CuTeAsSe (R3m)

The starting structure is a calculated one from the Alexandria database (agm005191189).

Method
VASP relaxed the cell in HSE06, with PBE PAW potentials (Cu, As, Se, Te_GW), a 500 eV cutoff, Gaussian smearing of 0.02 eV, 25% exact exchange screened at 0.2 1/Å, and energies, forces and stresses corrected to twice the k-points along each axis by r2SCAN's change. That geometry also served for RPA@r2SCAN (VASP). A copy was also relaxed with r2SCAN (VASP).

Computing times, on virtual CPUs of a shared Intel Xeon server
Method | k-points | One run
HSE06 (VASP) | 4×4×4 | not given
r2SCAN (VASP) | 7×7×7 | not given
r2SCAN+D3(BJ) (GPAW) | 7×7×7 | 3.9 min on 2 CPUs
mBEEF (VASP) | 7×7×7 | not given
r2SCANh (VASP) | 4×4×4 | not given
RPA@r2SCAN (VASP) | n/a | not given
One run is the wall time to compute the 4-atom cell from scratch, at fixed geometry with those k-points, plus any analysis of its bands, orbitals and charges, which differs between methods. Semilocal runs correct the energies, forces and stresses of HSE06 (VASP) for a coarse k-mesh, and a single run's time leaves them out. The RPA's time for a cell covers about twenty starts of its program, on the primitive cell and several k-meshes, which count as one run.

A machine-learned potential finds that this structure, once disturbed, distorts and gains at least 36 meV per atom. Spin-orbit coupling is left out of the properties listed below, though the crystal holds Te. The RPA's numerical error is about 5 meV per atom in a crystal with a clear gap and 15 in one without, or at times three times that, so it doesn't resolve smaller differences. The HSE06 k-mesh is coarse, which can put its gap about 0.05 eV off.

Properties
Band gap (eV): HSE06 gives 0.66, r2SCAN gives 0.39
Formation energy (eV/atom): HSE06 gives −0.049, r2SCAN gives −0.006, RPA@r2SCAN gives −0.001
Volume per atom (Å³): HSE06 gives 25.85, r2SCAN gives 25.86
Harmonic-mean electron mass (m_e): r2SCAN gives 0.348
Harmonic-mean hole mass (m_e): r2SCAN gives 0.39

In HSE06 the gap is indirect.

Stability
At 0 K, the machine-learned potential PET-MAD-S 1.6 finds almost no stiffness against one strain.

Structure
The crystal is trigonal (R3m). Its primitive cell in extended XYZ format, in Å:
4
Lattice="2.2246 3.8532 0 -2.2246 3.8532 0 0 -2.5688 6.032" pbc="T T T"
Cu 0 0 0.014
As 0 2.569 3.137
Se 0 5.138 3.576
Te 0 2.569 0.576